Relaxed structures: Co2GaSn

Hydrostatic pressure was applied to Co2GaSn. The atoms and the lattice relaxed at each pressure.

Co2GaSn (P4/mmm), at 3 GPa, spin-polarized, relaxed in PBE (GPAW):
{"group": "P4/mmm", "cell": {"a": 3.014, "c": 5.999}, "sites": [["Co", "2g", 0, 0, 0.232], ["Ga", "1c", 0.5, 0.5, 0], ["Sn", "1d", 0.5, 0.5, 0.5]]}

Co2GaSn (P4/mmm), at 6 GPa, spin-polarized, relaxed in PBE (GPAW):
{"group": "P4/mmm", "cell": {"a": 2.995, "c": 5.963}, "sites": [["Co", "2g", 0, 0, 0.2322], ["Ga", "1c", 0.5, 0.5, 0], ["Sn", "1d", 0.5, 0.5, 0.5]]}

Co2GaSn (P4/mmm), at 9 GPa, spin-polarized, relaxed in PBE (GPAW):
{"group": "P4/mmm", "cell": {"a": 2.979, "c": 5.93}, "sites": [["Co", "2g", 0, 0, 0.2324], ["Ga", "1c", 0.5, 0.5, 0], ["Sn", "1d", 0.5, 0.5, 0.5]]}
